Computed properties of In2TaNbN4 (P-6m2)

The starting structure is that of ScTaN2 (P6_3/mmc), with half of the Ta replaced by Nb and Sc replaced by In in one ordered arrangement.

Method
We optimised the atoms and lattice with plane-wave r2SCAN in VASP, keeping the symmetry. For comparison we relaxed it with PBEsol (Quantum ESPRESSO) and the machine-learned potential PET-OMAD-S.

Computing times, on virtual CPUs of a shared Intel Xeon server
Method | k-points | One run
r2SCAN (VASP) | 14×14×4 | not given
r2SCAN (GPAW) | 14×14×4 | 3.7 min on 8 CPUs
PBEsol (Quantum ESPRESSO) | 14×14×4 | not given
LAK (VASP) | 14×14×4 | not given
PET-OMAD-S | n/a | under 1 s on 1 CPU
One run is the wall time to compute the 8-atom cell from scratch, at fixed geometry with those k-points, plus any analysis of its bands, orbitals and charges, which differs between methods.

The density of states is a broadened average over interpolated bands, and can be 20% or more from the value at the Fermi level itself.

Structure
data_In2TaNbN4
_symmetry_space_group_name_H-M 'P-6m2'
_symmetry_Int_Tables_number 187
_cell_length_a 3.097
_cell_length_b 3.097
_cell_length_c 11.119
_cell_angle_alpha 90
_cell_angle_beta 90
_cell_angle_gamma 120
loop_
_atom_site_label
_atom_site_fract_x
_atom_site_fract_y
_atom_site_fract_z
N1 0.6667 0.3333 0.1227
N2 0.3333 0.6667 0.3772
Nb1 0.3333 0.6667 0
In1 0 0 0.2493
Ta1 0.6667 0.3333 0.5

Properties
Property | r2SCAN | PBEsol | PET-OMAD-S
Formation energy (eV/atom) | −0.500 | −0.468 | −0.472
Bulk modulus (GPa) | n/a | n/a | 254
Density of states within 0.4 eV of E_F (states/eV per atom) | 0.06 | 0.10 | n/a

Stability
At 0 K, PET-OMAD-S finds no imaginary vibration in a supercell of 32 atoms.